BaIn6Sn2 (P4/mmm)

This crystal was derived from BaIn6Ga2 (P4/mmm) by replacing Ga by Al, then replacing Al by Sn.

Method
We optimised the atoms and lattice with plane-wave r2SCAN in our DFT code, keeping the symmetry. For comparison we relaxed it with the hybrid HSE06 (our DFT code), PBEsol (our DFT code) and the machine-learned potential PET-OMAD-S.

Computing times, on virtual CPUs of a shared AMD EPYC server
Method | k-points | One run
r2SCAN (our DFT code) | 6×6×3 | 45 s on 1 CPU
r2SCAN (VASP) | 6×6×3 | not given
PBEsol (our DFT code) | 6×6×3 | 27 s on 1 CPU
r2SCAN+SOC (our DFT code) | 6×6×3 | 53 s on 2 CPUs
HSE03+SOC (our DFT code) | 6×6×3 | 2.2 min on 16 CPUs
HSE06 (our DFT code) | 6×6×3 | 56 s on 4 CPUs
PET-OMAD-S | n/a | under 1 s on 1 CPU
One run is the wall time to compute the 9-atom cell from scratch, at fixed geometry with those k-points, plus any analysis of its bands, orbitals and charges, which differs between methods.

HSE06 tends to make a metal's bands too wide and its moments too large, so a GGA is often nearer to measurement. The density of states is a broadened average over interpolated bands, and can be 20% or more from the value at the Fermi level itself.

Structure
data_BaIn6Sn2
_symmetry_space_group_name_H-M 'P4/mmm'
_symmetry_Int_Tables_number 123
_cell_length_a 4.806
_cell_length_b 4.806
_cell_length_c 11.513
_cell_angle_alpha 90
_cell_angle_beta 90
_cell_angle_gamma 90
loop_
_atom_site_label
_atom_site_fract_x
_atom_site_fract_y
_atom_site_fract_z
Sn1 0.5 0.5 0.1265
In1 0 0 0.5
In2 0.5 0.5 0.5
In3 0 0.5 0.2957
Ba1 0 0 0

Properties
Property | r2SCAN | HSE06 | PBEsol | PET-OMAD-S
Formation energy (eV/atom) | −0.183 | −0.164 | −0.176 | −0.192
Volume per atom (Å³) | 29.55 | 29.81 | 28.56 | 28.64
Bulk modulus (GPa) | n/a | n/a | n/a | 37
Density of states at E_F (states/eV per atom) | 0.63 | 0.58 | 0.65 | n/a
Highest phonon at Γ (cm⁻¹) | n/a | 139 | 145 | 142

It has no band gap in r2SCAN, and the states at the Fermi level are mainly In p, Sn p and In s. It has none in HSE03+SOC or HSE06 either. With 8×8×4 k-points in place of 6×6×3, r2SCAN gives a density of states at E_F of 0.52 states/eV per atom.

Stability
At 0 K, PBEsol finds almost no stiffness against one strain.